Relaxed structures: AgCNS

In AgCNS, one S atom in 8 was replaced by Ge or Sn. All runs used one cell of 32 atoms, in which the atoms and the lattice relaxed.

AgCNS (Pnnm), relaxed in SOGGA (VASP):
{"group": "Pnnm", "cell": {"a": 6.825, "b": 11.148, "c": 4.047}, "sites": [["Ag", "4g", 0.1843, 0.15, 0], ["C", "4g", 0.1562, 0.3748, 0.5], ["N", "4g", 0.2485, 0.4641, 0.5], ["S", "4g", 0.0313, 0.248, 0.5]]}

AgCNS (Pnnm), relaxed in r2SCAN+D3(BJ)+SOC (our DFT code):
{"group": "Pnnm", "cell": {"a": 6.932, "b": 11.228, "c": 3.961}, "sites": [["Ag", "4g", 0.1613, 0.138, 0], ["C", "4g", 0.1452, 0.3709, 0.5], ["N", "4g", 0.2474, 0.4535, 0.5], ["S", "4g", 0.0076, 0.2513, 0.5]]}

AgCNS (Pnnm), relaxed in B3LYP (our DFT code):
{"group": "Pnnm", "cell": {"a": 7.501, "b": 11.751, "c": 4.38}, "sites": [["Ag", "4g", 0.2231, 0.1675, 0], ["C", "4g", 0.1763, 0.3886, 0.5], ["N", "4g", 0.2381, 0.4789, 0.5], ["S", "4g", 0.0851, 0.2593, 0.5]]}

Ge substituting for S in AgCNS (Pnnm), 1 in 8, relaxed in r2SCAN (our DFT code):
32
Lattice="-7.2937 -0.0878 -3.7664 7.2937 0.0878 -3.7664 -0.1434 -11.4292 0" pbc="T T T"
Ag 2.424 -4.24 -6.126
Ag -2.403 -7.288 -5.974
S 0.037 -8.483 -5.655
N -1.812 -5.229 -5.706
C -1.105 -4.298 -5.677
C 0.97 -7.128 -5.573
S -0.125 -2.977 -5.628
N 1.646 -6.178 -5.525
N 5.083 -11.023 -3.766
N -1.734 -10.772 -3.766
Ag 1.01 -10.014 -3.766
C 4.458 -10.042 -3.766
C -2.472 -9.863 -3.766
Ag -5.757 -9.61 -3.766
S 3.536 -8.67 -3.766
S -3.447 -8.531 -3.766
S 3.295 -3.062 -3.766
Ge -3.68 -2.658 -3.766
Ag -1.46 -1.567 -3.766
C 2.451 -1.643 -3.766
Ag 6.161 -1.51 -3.766
C -5.041 -1.248 -3.766
N 1.855 -0.639 -3.766
N -5.814 -0.374 -3.766
C 0.97 -7.128 -1.96
N 1.646 -6.178 -2.008
S 0.037 -8.483 -1.878
C -1.105 -4.298 -1.856
S -0.125 -2.977 -1.905
N -1.812 -5.229 -1.827
Ag -2.403 -7.288 -1.559
Ag 2.424 -4.24 -1.407

Ge substituting for S in AgCNS (Pnnm), 1 in 8, relaxed in PBEsol (our DFT code):
32
Lattice="-7.0588 -0.0448 -3.8079 7.0588 0.0448 -3.8079 -0.0717 -11.4087 0" pbc="T T T"
Ag 2.255 -4.162 -6.166
Ag -2.226 -7.355 -5.808
S 0.137 -8.5 -5.653
N -1.724 -5.295 -5.713
C -1.076 -4.316 -5.712
S -0.174 -2.927 -5.743
C 1.012 -7.099 -5.601
N 1.64 -6.108 -5.572
N 5.04 -11.082 -3.808
N -1.678 -10.875 -3.808
C 4.479 -10.054 -3.808
C -2.386 -9.935 -3.808
Ag 1.276 -9.869 -3.808
Ag -5.685 -9.518 -3.808
S -3.32 -8.565 -3.808
S 3.647 -8.617 -3.808
S 3.188 -3.012 -3.808
Ge -3.556 -2.653 -3.808
Ag 5.579 -1.744 -3.808
Ag -1.315 -1.615 -3.808
C 2.385 -1.561 -3.808
C -4.802 -1.159 -3.808
N 1.811 -0.537 -3.808
N -5.498 -0.218 -3.808
S 0.137 -8.5 -1.963
C 1.012 -7.099 -2.015
N 1.64 -6.108 -2.044
N -1.724 -5.295 -1.903
C -1.076 -4.316 -1.904
S -0.174 -2.927 -1.872
Ag -2.226 -7.355 -1.808
Ag 2.255 -4.162 -1.449

Ge substituting for S in AgCNS (Pnnm), 1 in 8, relaxed in SOGGA (VASP):
32
Lattice="-7.0945 -0.0735 -3.6879 7.0945 0.0735 -3.6879 -0.1182 -11.3419 0" pbc="T T T"
Ag 2.303 -4.175 -5.96
Ag -2.269 -7.271 -5.811
N -1.745 -5.244 -5.564
S 0.057 -8.448 -5.519
C -1.065 -4.279 -5.544
S -0.134 -2.921 -5.545
C 0.949 -7.068 -5.441
N 1.597 -6.085 -5.398
N 4.954 -11.012 -3.688
N -1.704 -10.761 -3.688
C 4.364 -9.995 -3.688
Ag 1.117 -9.874 -3.688
C -2.411 -9.814 -3.688
Ag -5.605 -9.482 -3.688
S 3.493 -8.591 -3.688
S -3.335 -8.446 -3.688
S 3.239 -3.012 -3.688
Ge -3.549 -2.66 -3.688
Ag 5.657 -1.682 -3.688
Ag -1.357 -1.56 -3.688
C 2.407 -1.582 -3.688
C -4.835 -1.203 -3.688
N 1.816 -0.563 -3.688
N -5.53 -0.255 -3.688
N 1.597 -6.085 -1.977
S 0.057 -8.448 -1.857
C 0.949 -7.068 -1.934
N -1.745 -5.244 -1.811
C -1.065 -4.279 -1.832
S -0.134 -2.921 -1.831
Ag -2.269 -7.271 -1.565
Ag 2.303 -4.175 -1.415

Ge substituting for S in AgCNS (Pnnm), 1 in 8, relaxed in r2SCAN+D3(BJ)+SOC (our DFT code):
32
Lattice="-7.2024 -0.0799 -3.6673 7.2024 0.0799 -3.6673 -0.1303 -11.3401 0" pbc="T T T"
Ag 2.474 -4.265 -5.94
Ag -2.475 -7.165 -5.812
S -0.065 -8.408 -5.496
N -1.766 -5.156 -5.547
C -1.026 -4.252 -5.52
S -0.016 -2.958 -5.48
C 0.91 -7.087 -5.417
N 1.625 -6.167 -5.361
N 5.068 -10.9 -3.667
N -1.773 -10.652 -3.667
Ag 0.971 -9.966 -3.667
C 4.393 -9.952 -3.667
C -2.529 -9.758 -3.667
Ag -5.808 -9.587 -3.667
S 3.414 -8.623 -3.667
S -3.523 -8.443 -3.667
S 3.393 -3.013 -3.667
Ge -3.53 -2.677 -3.667
C 2.497 -1.627 -3.667
Ag -1.356 -1.5 -3.667
Ag 6.102 -1.483 -3.667
C -4.898 -1.278 -3.667
N 1.859 -0.65 -3.667
N -5.685 -0.419 -3.667
N 1.625 -6.167 -1.974
C 0.91 -7.087 -1.918
S -0.016 -2.958 -1.854
S -0.065 -8.408 -1.839
N -1.766 -5.156 -1.787
C -1.026 -4.252 -1.815
Ag -2.475 -7.165 -1.523
Ag 2.474 -4.265 -1.395

Ge substituting for S in AgCNS (Pnnm), 1 in 8, relaxed in HSE06 (our DFT code):
32
Lattice="-7.5697 -0.0758 -3.911 7.5697 0.0758 -3.911 -0.1276 -11.6314 0" pbc="T T T"
Ag 2.252 -4.195 -6.388
Ag -2.294 -7.561 -5.979
N -1.819 -5.424 -5.91
C -1.218 -4.432 -5.894
S -0.339 -3.029 -5.861
S 0.249 -8.644 -5.832
C 1.062 -7.204 -5.772
N 1.628 -6.193 -5.752
N 5.325 -11.271 -3.911
N -1.89 -11.127 -3.911
C -2.541 -10.167 -3.911
C 4.796 -10.243 -3.911
Ag 1.4 -10.014 -3.911
Ag -5.902 -9.654 -3.911
S -3.44 -8.769 -3.911
S 3.993 -8.792 -3.911
S 3.158 -3.084 -3.911
Ge -3.957 -2.707 -3.911
Ag -1.651 -1.747 -3.911
C 2.472 -1.577 -3.911
Ag 6.229 -1.649 -3.911
C -5.206 -1.183 -3.911
N 2.004 -0.515 -3.911
N -5.876 -0.24 -3.911
N 1.628 -6.193 -2.07
S 0.249 -8.644 -1.99
C 1.062 -7.204 -2.05
S -0.339 -3.029 -1.961
N -1.819 -5.424 -1.912
C -1.218 -4.432 -1.928
Ag -2.294 -7.561 -1.842
Ag 2.252 -4.195 -1.434

Ge substituting for S in AgCNS (Pnnm), 1 in 8, relaxed in B3LYP (our DFT code):
32
Lattice="-7.917 -0.0874 -4.0528 7.917 0.0874 -4.0528 -0.1498 -11.859 0" pbc="T T T"
Ag 2.194 -4.203 -6.661
Ag -2.291 -7.791 -6.191
S 0.431 -8.772 -6.057
N -1.867 -5.617 -6.124
C -1.337 -4.587 -6.111
S -0.541 -3.127 -6.072
C 1.153 -7.278 -5.971
N 1.641 -6.228 -5.947
N -2.052 -11.455 -4.053
N 5.546 -11.549 -4.053
C 5.082 -10.49 -4.053
C -2.626 -10.449 -4.053
Ag 1.473 -10.159 -4.053
Ag -6.015 -9.742 -4.053
S -3.435 -8.987 -4.053
S 4.363 -8.989 -4.053
S 3.086 -3.088 -4.053
Ge -4.275 -2.747 -4.053
Ag -1.893 -1.89 -4.053
Ag 6.412 -1.746 -4.053
C 2.503 -1.534 -4.053
C -5.434 -1.133 -4.053
N 2.11 -0.442 -4.053
N -6.01 -0.132 -4.053
N 1.641 -6.228 -2.158
C 1.153 -7.278 -2.134
S 0.431 -8.772 -2.049
N -1.867 -5.617 -1.981
C -1.337 -4.587 -1.994
S -0.541 -3.127 -2.034
Ag -2.291 -7.791 -1.914
Ag 2.194 -4.203 -1.444

Sn substituting for S in AgCNS (Pnnm), 1 in 8, relaxed in r2SCAN (our DFT code):
32
Lattice="-7.006 -0.0073 -4.1167 7.006 0.0073 -4.1167 -0.0118 -11.4573 0" pbc="T T T"
Ag -2.305 -7.375 -6.283
N -1.658 -5.282 -6.275
C -1.02 -4.306 -6.23
S -0.131 -2.913 -6.166
S 0.16 -8.57 -6.113
Ag 2.244 -4.154 -6.127
C 1.082 -7.213 -5.955
N 1.766 -6.274 -5.838
N 5.162 -11.061 -4.117
N -1.694 -10.872 -4.117
C 4.537 -10.077 -4.117
C -2.373 -9.92 -4.117
Ag 1.136 -9.948 -4.117
Ag -5.725 -9.472 -4.117
S 3.643 -8.687 -4.117
S -3.267 -8.53 -4.117
Sn -3.621 -2.952 -4.117
S 3.339 -2.905 -4.117
Ag 5.916 -1.655 -4.117
Ag -1.284 -1.611 -4.117
C 2.402 -1.544 -4.117
C -4.847 -1.134 -4.117
N 1.715 -0.6 -4.117
N -5.508 -0.177 -4.117
N 1.766 -6.274 -2.395
C 1.082 -7.213 -2.278
S 0.16 -8.57 -2.121
Ag 2.244 -4.154 -2.107
S -0.131 -2.913 -2.067
Ag -2.305 -7.375 -1.95
N -1.658 -5.282 -1.959
C -1.02 -4.306 -2.003

Sn substituting for S in AgCNS (Pnnm), 1 in 8, relaxed in PBEsol (our DFT code):
32
Lattice="-6.9141 -0.0259 -4.1047 6.9141 0.0259 -4.1047 -0.0423 -11.4309 0" pbc="T T T"
Ag -2.139 -7.474 -6.223
N -1.674 -5.381 -6.208
C -1.105 -4.355 -6.176
S 0.273 -8.555 -6.104
S -0.296 -2.904 -6.138
Ag 2.056 -4.032 -5.997
C 1.095 -7.131 -5.928
N 1.697 -6.131 -5.802
N 5.09 -11.11 -4.105
N -1.735 -11.019 -4.105
C 4.535 -10.078 -4.105
C -2.324 -10.002 -4.105
Ag 1.262 -9.77 -4.105
Ag -5.536 -9.401 -4.105
S 3.73 -8.625 -4.105
S -3.117 -8.544 -4.105
Sn -3.767 -3.034 -4.105
S 3.202 -2.846 -4.105
Ag 5.663 -1.753 -4.105
Ag -1.398 -1.728 -4.105
C 2.354 -1.421 -4.105
C -4.84 -1.132 -4.105
N 1.746 -0.418 -4.105
N -5.36 -0.086 -4.105
N 1.697 -6.131 -2.407
C 1.095 -7.131 -2.281
Ag 2.056 -4.032 -2.212
S 0.273 -8.555 -2.105
S -0.296 -2.904 -2.072
Ag -2.139 -7.474 -1.986
N -1.674 -5.381 -2.001
C -1.105 -4.355 -2.034

Sn substituting for S in AgCNS (Pnnm), 1 in 8, relaxed in SOGGA (VASP):
32
Lattice="-6.8514 -0.0194 -4.0504 6.8514 0.0194 -4.0504 -0.0315 -11.3574 0" pbc="T T T"
Ag -2.162 -7.38 -6.145
N -1.647 -5.313 -6.135
C -1.054 -4.296 -6.098
S -0.222 -2.866 -6.057
S 0.208 -8.52 -6.018
C 1.062 -7.12 -5.86
Ag 2.079 -4.051 -5.915
N 1.696 -6.134 -5.744
N 5.053 -11.014 -4.05
N -1.709 -10.903 -4.05
C 4.469 -9.992 -4.05
C -2.329 -9.899 -4.05
Ag 1.226 -9.749 -4.05
Ag -5.535 -9.374 -4.05
S 3.638 -8.562 -4.05
S -3.15 -8.465 -4.05
Sn -3.656 -3.022 -4.05
S 3.235 -2.847 -4.05
Ag -1.329 -1.663 -4.05
Ag 5.664 -1.704 -4.05
C 2.358 -1.447 -4.05
C -4.76 -1.147 -4.05
N 1.721 -0.456 -4.05
N -5.32 -0.115 -4.05
N 1.696 -6.134 -2.357
C 1.062 -7.12 -2.241
Ag 2.079 -4.051 -2.186
S 0.208 -8.52 -2.082
Ag -2.162 -7.38 -1.956
N -1.647 -5.313 -1.966
C -1.054 -4.296 -2.003
S -0.222 -2.866 -2.044
